Relaxed structures: WReSSe3

Hydrostatic pressure was applied to WReSSe3. The atoms and the lattice relaxed at each pressure.

WReSSe3 (P3m1), spin-polarized, unstable to distortion according to a learned potential, relaxed in PBE+D3(BJ) (VASP):
{"group": "P3m1", "cell": {"a": 3.259, "c": 12.467}, "sites": [["Re", "1c", "2/3", "1/3", 0.7592], ["S", "1b", "1/3", "2/3", 0.8754], ["Se", "1b", "1/3", "2/3", 0.6213], ["Se", "1c", "2/3", "1/3", 0.112], ["Se", "1c", "2/3", "1/3", 0.3841], ["W", "1b", "1/3", "2/3", 0.248]]}

WReSSe3 (P3m1), at 1 GPa, spin-polarized, relaxed in PBE+D3(BJ) (VASP):
{"group": "P3m1", "cell": {"a": 3.232, "c": 12.384}, "sites": [["Re", "1c", "2/3", "1/3", 0.76], ["S", "1b", "1/3", "2/3", 0.8779], ["Se", "1b", "1/3", "2/3", 0.6186], ["Se", "1c", "2/3", "1/3", 0.1102], ["Se", "1c", "2/3", "1/3", 0.3855], ["W", "1b", "1/3", "2/3", 0.2478]]}

WReSSe3 (P3m1), at 2 GPa, spin-polarized, relaxed in PBE+D3(BJ) (VASP):
{"group": "P3m1", "cell": {"a": 3.216, "c": 12.297}, "sites": [["Re", "1c", "2/3", "1/3", 0.7603], ["S", "1b", "1/3", "2/3", 0.8796], ["Se", "1b", "1/3", "2/3", 0.617], ["Se", "1c", "2/3", "1/3", 0.1087], ["Se", "1c", "2/3", "1/3", 0.3866], ["W", "1b", "1/3", "2/3", 0.2476]]}

WReSSe3 (P3m1), at 4 GPa, spin-polarized, relaxed in PBE+D3(BJ) (VASP):
{"group": "P3m1", "cell": {"a": 3.193, "c": 12.146}, "sites": [["Re", "1c", "2/3", "1/3", 0.7606], ["S", "1b", "1/3", "2/3", 0.8821], ["Se", "1b", "1/3", "2/3", 0.6147], ["Se", "1c", "2/3", "1/3", 0.1065], ["Se", "1c", "2/3", "1/3", 0.3886], ["W", "1b", "1/3", "2/3", 0.2475]]}
